Relaxed structures: NiS2

The amount of Sn in NiS2 was varied, by putting it in place of one Ni atom in cells of 24 and 12 atoms. In each cell the atoms and the lattice relaxed.

NiS2 (Pa-3), relaxed in PBEsol (VASP):
{"group": "Pa-3", "cell": {"a": 5.521}, "sites": [["Ni", "4a", 0, 0, 0], ["S", "8c", 0.109, 0.609, 0.891]]}

NiS2 (Pa-3), relaxed in PW91 (GPAW):
{"group": "Pa-3", "cell": {"a": 5.623}, "sites": [["Ni", "4a", 0, 0, 0], ["S", "8c", 0.1079, 0.6079, 0.8921]]}

Sn substituting for Ni in NiS2 (Pa-3), 12.5% Sn, relaxed in PBEsol (VASP):
{"group": "R-3", "cell": {"a": 7.976, "c": 19.467}, "sites": [["Ni", "3b", 0, 0, 0.5], ["Ni", "9d", 0, 0.5, 0.5], ["Ni", "9e", 0, 0.5, 0], ["S", "6c", 0, 0, 0.1954], ["S", "6c", 0, 0, 0.3025], ["S", "18f", 0.0217, 0.2864, 0.0715], ["S", "18f", 0.0221, 0.2593, 0.5656], ["Sn", "3a", 0, 0, 0]]}

Sn substituting for Ni in NiS2 (Pa-3), 25% Sn, relaxed in PBEsol (VASP):
{"group": "R-3", "cell": {"a": 8.15, "c": 9.893}, "sites": [["Ni", "9e", 0, 0.5, 0], ["S", "6c", 0, 0, 0.3939], ["S", "18f", 0.0223, 0.2891, 0.8543], ["Sn", "3a", 0, 0, 0]]}

Sn substituting for Ni in NiS2 (Pa-3), 25% Sn, relaxed in PW91 (GPAW):
{"group": "R-3", "cell": {"a": 8.326, "c": 10.054}, "sites": [["Ni", "9e", 0, 0.5, 0], ["S", "6c", 0, 0, 0.3949], ["S", "18f", 0.0242, 0.2905, 0.8535], ["Sn", "3a", 0, 0, 0]]}

Sn substituting for Ni in NiS2 (Pa-3), 25% Sn, relaxed in r2SCAN (VASP):
{"group": "R-3", "cell": {"a": 8.267, "c": 10.013}, "sites": [["Ni", "9e", 0, 0.5, 0], ["S", "6c", 0, 0, 0.3966], ["S", "18f", 0.0262, 0.2896, 0.854], ["Sn", "3a", 0, 0, 0]]}
